Relaxed structures: BaLaO

In BaLaO, one La atom in 8 was replaced by Sr, Ce or Gd. All runs used one cell of 24 atoms, in which the atoms and the lattice relaxed.

BaLaO (P4/nmm), relaxed in PBEsol:
{"group": "P4/nmm", "origin": 2, "cell": {"a": 4.189, "c": 12.508}, "sites": [["Ba", "2c", 0.25, 0.25, 0.367], ["La", "2c", 0.25, 0.25, 0.912], ["O", "2a", 0.25, 0.75, 0]]}

BaLaO (P4/nmm), relaxed in HISS (doubtful: it relaxed to a cell whose proportions differ from the given one's by over 8%):
{"group": "P4/nmm", "origin": 2, "cell": {"a": 4.211, "c": 13.698}, "sites": [["Ba", "2c", 0.25, 0.25, 0.358], ["La", "2c", 0.25, 0.25, 0.9181], ["O", "2a", 0.25, 0.75, 0]]}

Sr substituting for La in BaLaO (P4/nmm), 1 in 8, relaxed in PBEsol:
{"group": "I4mm", "cell": {"a": 8.401, "c": 25.312}, "sites": [["Ba", "2a", 0, 0, 0.1829], ["Ba", "2a", 0, 0, 0.6835], ["Ba", "4b", 0, 0.5, 0.1827], ["Ba", "8c", 0.2486, 0.2486, 0.8152], ["La", "2a", 0, 0, 0.9562], ["La", "4b", 0, 0.5, 0.4576], ["La", "8c", 0.249, 0.249, 0.5429], ["O", "8d", 0, 0.2481, 0.9993], ["O", "8d", 0, 0.2588, 0.5033], ["Sr", "2a", 0, 0, 0.4541]]}

Sr substituting for La in BaLaO (P4/nmm), 1 in 8, relaxed in r2SCAN:
{"group": "I4mm", "cell": {"a": 8.454, "c": 27.464}, "sites": [["Ba", "2a", 0, 0, 0.1798], ["Ba", "2a", 0, 0, 0.6806], ["Ba", "4b", 0, 0.5, 0.1798], ["Ba", "8c", 0.2491, 0.2491, 0.8188], ["La", "2a", 0, 0, 0.9589], ["La", "4b", 0, 0.5, 0.46], ["La", "8c", 0.2485, 0.2485, 0.5403], ["O", "8d", 0, 0.248, 0.9994], ["O", "8d", 0, 0.259, 0.5028], ["Sr", "2a", 0, 0, 0.4563]]}

Sr substituting for La in BaLaO (P4/nmm), 1 in 8, relaxed in HSE06:
{"group": "I4mm", "cell": {"a": 8.478, "c": 27.315}, "sites": [["Ba", "2a", 0, 0, 0.179], ["Ba", "2a", 0, 0, 0.6797], ["Ba", "4b", 0, 0.5, 0.1789], ["Ba", "8c", 0.2488, 0.2488, 0.8193], ["La", "2a", 0, 0, 0.9596], ["La", "4b", 0, 0.5, 0.4606], ["La", "8c", 0.2483, 0.2483, 0.5399], ["O", "8d", 0, 0.2479, 0.9995], ["O", "8d", 0, 0.2597, 0.5031], ["Sr", "2a", 0, 0, 0.4561]]}

Gd substituting for La in BaLaO (P4/nmm), 1 in 8, spin-polarized, relaxed in PBEsol:
{"group": "I4mm", "cell": {"a": 8.324, "c": 25.023}, "sites": [["Ba", "2a", 0, 0, 0.1825], ["Ba", "2a", 0, 0, 0.6835], ["Ba", "4b", 0, 0.5, 0.184], ["Ba", "8c", 0.2476, 0.2476, 0.3182], ["Gd", "2a", 0, 0, 0.4604], ["La", "2a", 0, 0, 0.9547], ["La", "4b", 0, 0.5, 0.4549], ["La", "8c", 0.2493, 0.2493, 0.5441], ["O", "8d", 0, 0.2475, 0.4991], ["O", "8d", 0, 0.2504, 0.9989]]}
